Computed properties of ZrTiSe3S (Amm2)

This crystal was modelled from ZrTiO4 (Cmmm; itself made from TiO2 by substitution) by replacing O by S, then replacing 75% of the S by Se in an ordered pattern.

Method
PBEsol: plane-wave DFT (VASP), gave the structure
MACE-MPA-0: machine-learned potential, relaxed for itself

Computing times, on virtual CPUs of a shared server
Method | k-points | One run
PBEsol (VASP) | 6×6×10 | 2.3 min on 1 CPU
MACE-MPA-0 | n/a | under 1 s on 1 CPU
One run is the wall time to compute the 6-atom cell from scratch, at fixed geometry with those k-points, plus any analysis of its bands, orbitals and charges, which differs between methods.

A machine-learned potential finds that this structure, once disturbed, distorts and gains at least 11 meV per atom. The density of states is a broadened average over interpolated bands, and can be 20% or more from the value at the Fermi level itself. The formation energy's elemental references include the S8 molecule.

Structure
The crystal is orthorhombic (Amm2). Its primitive cell in extended XYZ format, in Å:
6
Lattice="4.4816 -4.3087 0 4.4816 4.3087 0 0 0 3.576" pbc="T T T"
Se 4.482 1.658 1.788
Se 7.07 0.004 0
Se 1.893 0.004 0
S 4.482 -1.645 1.788
Ti 4.482 -0.089 0
Zr 4.482 -4.242 1.788

Properties
Method | Formation energy (eV/atom) | Volume per atom (Å³) | Bulk modulus (GPa) | Density of states within 0.4 eV of E_F (states/eV per atom)
PBEsol | −1.141 | 23.02 | n/a | 0.25
MACE-MPA-0 | −1.125 | 24.11 | 60 | n/a

It has no band gap in PBEsol, and the states at the Fermi level are mainly Ti d and Se p. The tight-binding model GFN1-xTB disagrees on the density of states within 0.4 eV of E_F, giving 0.83 states/eV per atom.

Stability
At 0 K, MACE-MPA-0 finds no imaginary vibration in a supercell of 48 atoms.